Relaxed structures: MnAlGe

In MnAlGe, one Ge atom in 8 was replaced by Si, Ga or As. All runs used one cell of 24 atoms, in which the atoms and the lattice relaxed.

Si substituting for Ge in MnAlGe (P4/nmm), 1 in 8, spin-polarized, relaxed in PBEsol (Quantum ESPRESSO):
{"group": "I4mm", "cell": {"a": 7.675, "c": 11.63}, "sites": [["Al", "2a", 0, 0, 0.1545], ["Al", "2a", 0, 0, 0.6461], ["Al", "4b", 0, 0.5, 0.1461], ["Al", "8c", 0.2469, 0.2469, 0.3522], ["Ge", "2a", 0, 0, 0.8608], ["Ge", "4b", 0, 0.5, 0.3626], ["Ge", "8c", 0.2498, 0.2498, 0.1366], ["Mn", "8d", 0, 0.2479, 0.9994], ["Mn", "8d", 0, 0.2491, 0.4992], ["Si", "2a", 0, 0, 0.3717]]}

Si substituting for Ge in MnAlGe (P4/nmm), 1 in 8, spin-polarized, relaxed in r2SCAN (VASP) (doubtful):
{"group": "I4mm", "cell": {"a": 7.697, "c": 11.922}, "sites": [["Al", "2a", 0, 0, 0.1556], ["Al", "2a", 0, 0, 0.6495], ["Al", "4b", 0, 0.5, 0.1492], ["Al", "8c", 0.2474, 0.2474, 0.3497], ["Ge", "2a", 0, 0, 0.8585], ["Ge", "4b", 0, 0.5, 0.3585], ["Ge", "8c", 0.2499, 0.2499, 0.1405], ["Mn", "8d", 0, 0.2485, 0.499], ["Mn", "8d", 0, 0.2498, 0.9996], ["Si", "2a", 0, 0, 0.3657]]}

Ga substituting for Ge in MnAlGe (P4/nmm), 1 in 8, spin-polarized, relaxed in PBEsol (Quantum ESPRESSO):
{"group": "I4mm", "cell": {"a": 7.669, "c": 11.759}, "sites": [["Al", "2a", 0, 0, 0.1489], ["Al", "2a", 0, 0, 0.646], ["Al", "4b", 0, 0.5, 0.1485], ["Al", "8c", 0.2466, 0.2466, 0.352], ["Ga", "2a", 0, 0, 0.3623], ["Ge", "2a", 0, 0, 0.8604], ["Ge", "4b", 0, 0.5, 0.3623], ["Ge", "8c", 0.2495, 0.2495, 0.1379], ["Mn", "8d", 0, 0.2491, 0.9991], ["Mn", "8d", 0, 0.2525, 0.5012]]}

Ga substituting for Ge in MnAlGe (P4/nmm), 1 in 8, spin-polarized, relaxed in r2SCAN (VASP):
{"group": "I4mm", "cell": {"a": 7.693, "c": 11.977}, "sites": [["Al", "2a", 0, 0, 0.1509], ["Al", "2a", 0, 0, 0.6483], ["Al", "4b", 0, 0.5, 0.1499], ["Al", "8c", 0.2467, 0.2467, 0.3503], ["Ga", "2a", 0, 0, 0.3594], ["Ge", "2a", 0, 0, 0.858], ["Ge", "4b", 0, 0.5, 0.3594], ["Ge", "8c", 0.2497, 0.2497, 0.1407], ["Mn", "8d", 0, 0.2494, 0.9993], ["Mn", "8d", 0, 0.2516, 0.5008]]}

As substituting for Ge in MnAlGe (P4/nmm), 1 in 8, spin-polarized, relaxed in PBEsol (Quantum ESPRESSO):
{"group": "I4mm", "cell": {"a": 7.724, "c": 11.549}, "sites": [["Al", "2a", 0, 0, 0.1446], ["Al", "2a", 0, 0, 0.6478], ["Al", "4b", 0, 0.5, 0.1455], ["Al", "8c", 0.2464, 0.2464, 0.8537], ["As", "2a", 0, 0, 0.365], ["Ge", "2a", 0, 0, 0.8652], ["Ge", "4b", 0, 0.5, 0.3635], ["Ge", "8c", 0.2496, 0.2496, 0.6365], ["Mn", "8d", 0, 0.2478, 0.4988], ["Mn", "8d", 0, 0.2507, 0.0008]]}

As substituting for Ge in MnAlGe (P4/nmm), 1 in 8, spin-polarized, relaxed in r2SCAN (VASP) (doubtful):
{"group": "I4mm", "cell": {"a": 7.751, "c": 11.961}, "sites": [["Al", "2a", 0, 0, 0.1485], ["Al", "2a", 0, 0, 0.6499], ["Al", "4b", 0, 0.5, 0.1498], ["Al", "8c", 0.2472, 0.2472, 0.8501], ["As", "2a", 0, 0, 0.3587], ["Ge", "2a", 0, 0, 0.8587], ["Ge", "4b", 0, 0.5, 0.3585], ["Ge", "8c", 0.2498, 0.2498, 0.1415], ["Mn", "8d", 0, 0.2474, 0.0002], ["Mn", "8d", 0, 0.2527, 0.5002]]}
